Monoclinic AgInSeS from first principles

AgInSeS was built from AgInSe2 (R3m) by making a 2 + 2 superlattice of Se and S (11-20) planes (on the ordered crystal's own axes).

Method
r2SCAN: meta-GGA DFT (VASP), gave the structure
PBEsol: plane-wave DFT (VASP), relaxed for itself
MACE-MPA-0: machine-learned potential, relaxed for itself

Computing times, on virtual CPUs of a shared Intel Xeon server
Method | k-points | One run
r2SCAN (VASP) | 5×5×4 | 4.5 min on 12 CPUs
PBEsol (VASP) | 5×5×4 | 4.3 min on 8 CPUs
mTASK (VASP) | 5×5×4 | 27 min on 8 CPUs
HSE06 (VASP) | 6×6×4 | 2.5 h on 16 CPUs
MACE-MPA-0 | n/a | under 1 s on 1 CPU
One run is the wall time to compute the 16-atom cell from scratch, at fixed geometry with those k-points, plus any analysis of its bands, orbitals and charges, which differs between methods. HSE06 (VASP) takes its exact exchange from every second k-point along each axis.

The formation energy's elemental references include the S8 molecule. The density of states is a broadened average over interpolated bands, and can be 20% or more from the value at the Fermi level itself.

Structure
{"space_group": "Pc (No. 7)", "abc_angstrom": [7.256, 8.462, 7.317], "angles": [90, 109.79, 90], "sites": [["S", "2a", 0.0931, 0.6095, 0.366], ["Se", "2a", 0.0749, 0.1296, 0.3565], ["S", "2a", 0.5893, 0.3774, 0.3639], ["Se", "2a", 0.6039, 0.1285, 0.8686], ["Ag", "2a", 0.9752, 0.6213, 0.0084], ["Ag", "2a", 0.0181, 0.1394, 0.9877], ["In", "2a", 0.4433, 0.6201, 0.4851], ["In", "2a", 0.4418, 0.1297, 0.477]]}

Stability
At 0 K, MACE-MPA-0 finds a vibration that is very soft or unstable.

Properties
Method | Formation energy (eV/atom) | Volume per atom (Å³) | Density of states within 0.4 eV of E_F (states/eV per atom)
r2SCAN | −0.462 | 26.42 | 0.15
PBEsol | −0.325 | 25.65 | 0.17
MACE-MPA-0 | −0.358 | 27.26 | n/a

It has no band gap in r2SCAN, and the states at the Fermi level are mainly Ag d, Se p and S p.